Relaxed structures: LaRhSiN

One point defect at a time was put into LaRhSiN: Si-on-Rh antisite; La-on-Rh antisite; La vacancy. The perfect cell has 32 atoms. Its lattice was held, and the atoms relaxed.

LaRhSiN (P4/nmm), relaxed in r2SCAN+D3(BJ)-ATM:
{"group": "P4/nmm", "origin": 2, "cell": {"a": 3.98, "c": 8.234}, "sites": [["La", "2c", 0.25, 0.25, 0.3402], ["N", "2c", 0.25, 0.25, 0.6347], ["Rh", "2a", 0.25, 0.75, 0], ["Si", "2c", 0.25, 0.25, 0.8476]]}

A neutral Si-on-Rh antisite in LaRhSiN (P4/nmm), 32-atom cell, relaxed in r2SCAN:
{"group": "I-4m2", "cell": {"a": 7.985, "c": 16.496}, "sites": [["La", "8i", 0, 0.2459, 0.3298], ["La", "8i", 0, 0.248, 0.8299], ["N", "8i", 0, 0.2422, 0.184], ["N", "8i", 0, 0.2491, 0.6829], ["Rh", "2b", 0, 0, 0.5], ["Rh", "4f", 0, 0.5, 0.0007], ["Rh", "8g", 0.2458, 0.2458, 0], ["Si", "2a", 0, 0, 0], ["Si", "8i", 0, 0.2505, 0.5766], ["Si", "8i", 0, 0.2568, 0.0789]]}

A neutral Si-on-Rh antisite in LaRhSiN (P4/nmm), 32-atom cell, relaxed in PBEsol:
{"group": "I-4m2", "cell": {"a": 7.915, "c": 16.437}, "sites": [["La", "8i", 0, 0.2457, 0.3298], ["La", "8i", 0, 0.248, 0.8297], ["N", "8i", 0, 0.2417, 0.1854], ["N", "8i", 0, 0.2493, 0.6839], ["Rh", "2b", 0, 0, 0.5], ["Rh", "4f", 0, 0.5, 0.0008], ["Rh", "8g", 0.2453, 0.2453, 0], ["Si", "2a", 0, 0, 0], ["Si", "8i", 0, 0.2508, 0.5771], ["Si", "8i", 0, 0.2573, 0.0799]]}

A neutral Si-on-Rh antisite in LaRhSiN (P4/nmm), 32-atom cell, relaxed in r2SCAN+D3(BJ)-ATM:
{"group": "I-4m2", "cell": {"a": 7.959, "c": 16.469}, "sites": [["La", "8i", 0, 0.246, 0.3298], ["La", "8i", 0, 0.2482, 0.8299], ["N", "8i", 0, 0.2424, 0.1842], ["N", "8i", 0, 0.2493, 0.683], ["Rh", "2b", 0, 0, 0.5], ["Rh", "4f", 0, 0.5, 0.0007], ["Rh", "8g", 0.2456, 0.2456, 0], ["Si", "2a", 0, 0, 0], ["Si", "8i", 0, 0.2506, 0.5767], ["Si", "8i", 0, 0.2568, 0.079]]}

A neutral La-on-Rh antisite in LaRhSiN (P4/nmm), 32-atom cell, relaxed in r2SCAN:
{"group": "Imm2", "cell": {"a": 7.985, "b": 7.985, "c": 16.496}, "sites": [["La", "2a", 0, 0, 0.9703], ["La", "4c", 0.2284, 0, 0.33], ["La", "4c", 0.2424, 0.5, 0.3264], ["La", "4d", 0, 0.2476, 0.6743], ["La", "4d", 0, 0.2495, 0.1702], ["N", "4c", 0.2387, 0, 0.6859], ["N", "4c", 0.2461, 0.5, 0.6897], ["N", "4d", 0, 0.2311, 0.821], ["N", "4d", 0, 0.2538, 0.3177], ["Rh", "2a", 0, 0, 0.5005], ["Rh", "2b", 0, 0.5, 0.0187], ["Rh", "2b", 0, 0.5, 0.5027], ["Rh", "8e", 0.2465, 0.2484, 0.0013], ["Si", "4c", 0.2372, 0.5, 0.5849], ["Si", "4c", 0.2401, 0, 0.5802], ["Si", "4d", 0, 0.253, 0.4252], ["Si", "4d", 0, 0.3176, 0.9165]]}

A neutral La-on-Rh antisite in LaRhSiN (P4/nmm), 32-atom cell, relaxed in PBEsol:
{"group": "Imm2", "cell": {"a": 7.915, "b": 7.915, "c": 16.437}, "sites": [["La", "2a", 0, 0, 0.9701], ["La", "4c", 0.2272, 0, 0.3297], ["La", "4c", 0.2437, 0.5, 0.3268], ["La", "4d", 0, 0.2476, 0.6746], ["La", "4d", 0, 0.2489, 0.1707], ["N", "4c", 0.2366, 0, 0.6869], ["N", "4c", 0.2483, 0.5, 0.6902], ["N", "4d", 0, 0.2285, 0.8203], ["N", "4d", 0, 0.2539, 0.3168], ["Rh", "2a", 0, 0, 0.4998], ["Rh", "2b", 0, 0.5, 0.0207], ["Rh", "2b", 0, 0.5, 0.5026], ["Rh", "8e", 0.2455, 0.2482, 0.0009], ["Si", "4c", 0.2377, 0.5, 0.5851], ["Si", "4c", 0.2387, 0, 0.581], ["Si", "4d", 0, 0.2535, 0.4244], ["Si", "4d", 0, 0.3205, 0.9157]]}

A neutral La-on-Rh antisite in LaRhSiN (P4/nmm), 32-atom cell, relaxed in r2SCAN+D3(BJ)-ATM:
{"group": "Imm2", "cell": {"a": 7.959, "b": 7.959, "c": 16.469}, "sites": [["La", "2a", 0, 0, 0.97], ["La", "4c", 0.2284, 0, 0.3299], ["La", "4c", 0.2426, 0.5, 0.3266], ["La", "4d", 0, 0.2478, 0.6743], ["La", "4d", 0, 0.2494, 0.1703], ["N", "4c", 0.2385, 0, 0.686], ["N", "4c", 0.2463, 0.5, 0.6897], ["N", "4d", 0, 0.2315, 0.8209], ["N", "4d", 0, 0.2541, 0.3176], ["Rh", "2a", 0, 0, 0.5004], ["Rh", "2b", 0, 0.5, 0.0193], ["Rh", "2b", 0, 0.5, 0.5027], ["Rh", "8e", 0.2464, 0.2484, 0.0012], ["Si", "4c", 0.2376, 0.5, 0.5849], ["Si", "4c", 0.2397, 0, 0.5804], ["Si", "4d", 0, 0.253, 0.425], ["Si", "4d", 0, 0.3185, 0.9164]]}

A neutral La vacancy in LaRhSiN (P4/nmm), 32-atom cell, relaxed in r2SCAN:
{"group": "I4mm", "cell": {"a": 7.985, "c": 16.496}, "sites": [["La", "2a", 0, 0, 0.6697], ["La", "4b", 0, 0.5, 0.1696], ["La", "8c", 0.2435, 0.2435, 0.3253], ["N", "2a", 0, 0, 0.3279], ["N", "2a", 0, 0, 0.8156], ["N", "4b", 0, 0.5, 0.318], ["N", "8c", 0.2334, 0.2334, 0.6812], ["Rh", "8d", 0, 0.2488, 0.9986], ["Rh", "8d", 0, 0.252, 0.5021], ["Si", "2a", 0, 0, 0.432], ["Si", "2a", 0, 0, 0.9205], ["Si", "4b", 0, 0.5, 0.4248], ["Si", "8c", 0.2441, 0.2441, 0.0775]]}

A neutral La vacancy in LaRhSiN (P4/nmm), 32-atom cell, relaxed in PBEsol:
{"group": "I4mm", "cell": {"a": 7.915, "c": 16.437}, "sites": [["La", "2a", 0, 0, 0.6696], ["La", "4b", 0, 0.5, 0.1699], ["La", "8c", 0.2438, 0.2438, 0.3255], ["N", "2a", 0, 0, 0.3261], ["N", "2a", 0, 0, 0.8145], ["N", "4b", 0, 0.5, 0.3169], ["N", "8c", 0.2334, 0.2334, 0.6824], ["Rh", "8d", 0, 0.2487, 0.9984], ["Rh", "8d", 0, 0.2519, 0.5023], ["Si", "2a", 0, 0, 0.4307], ["Si", "2a", 0, 0, 0.9198], ["Si", "4b", 0, 0.5, 0.4241], ["Si", "8c", 0.2441, 0.2441, 0.0782]]}

A neutral La vacancy in LaRhSiN (P4/nmm), 32-atom cell, relaxed in r2SCAN+D3(BJ)-ATM:
{"group": "I4mm", "cell": {"a": 7.959, "c": 16.469}, "sites": [["La", "2a", 0, 0, 0.6696], ["La", "4b", 0, 0.5, 0.1697], ["La", "8c", 0.2434, 0.2434, 0.3253], ["N", "2a", 0, 0, 0.3274], ["N", "2a", 0, 0, 0.8154], ["N", "4b", 0, 0.5, 0.318], ["N", "8c", 0.2336, 0.2336, 0.6814], ["Rh", "8d", 0, 0.2487, 0.9986], ["Rh", "8d", 0, 0.2519, 0.5021], ["Si", "2a", 0, 0, 0.4316], ["Si", "2a", 0, 0, 0.9203], ["Si", "4b", 0, 0.5, 0.4248], ["Si", "8c", 0.244, 0.244, 0.0777]]}
